Relaxed structures: ZrNi2Si2

Superlattices of ZrNi2Si2 and ZrNi2Ge2 were built with (001) interfaces. Each has n planes of Si and then n of Ge, and n was varied. Each stands free: its atoms and lattice relaxed, so the two kinds of layer share one in-plane lattice. The two pure crystals are given unstrained, in the same structure.

ZrNi2Si2 (I4/mmm), relaxed in r2SCAN (VASP):
{"group": "I4/mmm", "cell": {"a": 3.753, "c": 9.634}, "sites": [["Ni", "4d", 0, 0.5, 0.25], ["Si", "4e", 0, 0, 0.3793], ["Zr", "2a", 0, 0, 0]]}

ZrNi2SiGe (I4mm), 1 + 1 superlattice, relaxed in PBEsol (VASP):
{"group": "I4mm", "cell": {"a": 3.768, "c": 9.808}, "sites": [["Ge", "2a", 0, 0, 0.3829], ["Ni", "4b", 0, 0.5, 0.245], ["Si", "2a", 0, 0, 0.6233], ["Zr", "2a", 0, 0, 0.0038]]}

ZrNi2SiGe (P4/mmm), 2 + 2 superlattice, relaxed in PBEsol (VASP):
{"group": "P4/mmm", "cell": {"a": 3.77, "c": 9.807}, "sites": [["Ge", "2g", 0, 0, 0.3773], ["Ni", "4i", 0, 0.5, 0.2416], ["Si", "2h", 0.5, 0.5, 0.1182], ["Zr", "1a", 0, 0, 0], ["Zr", "1d", 0.5, 0.5, 0.5]]}

ZrNi2SiGe (I4mm), 3 + 3 superlattice, relaxed in r2SCAN (VASP):
{"group": "I4mm", "cell": {"a": 3.792, "c": 29.415}, "sites": [["Ge", "2a", 0, 0, 0.1244], ["Ge", "2a", 0, 0, 0.2068], ["Ge", "2a", 0, 0, 0.7963], ["Ni", "4b", 0, 0.5, 0.0793], ["Ni", "4b", 0, 0.5, 0.2512], ["Ni", "4b", 0, 0.5, 0.4177], ["Si", "2a", 0, 0, 0.4593], ["Si", "2a", 0, 0, 0.5383], ["Si", "2a", 0, 0, 0.8769], ["Zr", "2a", 0, 0, 0.3371], ["Zr", "2a", 0, 0, 0.6657], ["Zr", "2a", 0, 0, 0.9988]]}

ZrNi2SiGe (I4mm), 3 + 3 superlattice, relaxed in PBEsol (VASP):
{"group": "I4mm", "cell": {"a": 3.769, "c": 29.414}, "sites": [["Ge", "2a", 0, 0, 0.1247], ["Ge", "2a", 0, 0, 0.2065], ["Ge", "2a", 0, 0, 0.7965], ["Ni", "4b", 0, 0.5, 0.0794], ["Ni", "4b", 0, 0.5, 0.2512], ["Ni", "4b", 0, 0.5, 0.4177], ["Si", "2a", 0, 0, 0.4594], ["Si", "2a", 0, 0, 0.5382], ["Si", "2a", 0, 0, 0.8767], ["Zr", "2a", 0, 0, 0.3368], ["Zr", "2a", 0, 0, 0.6657], ["Zr", "2a", 0, 0, 0.9988]]}

ZrNi2Ge2 (I4/mmm), relaxed in PBEsol (VASP):
{"group": "I4/mmm", "cell": {"a": 3.812, "c": 9.946}, "sites": [["Ge", "4e", 0, 0, 0.3792], ["Ni", "4d", 0, 0.5, 0.25], ["Zr", "2a", 0, 0, 0]]}
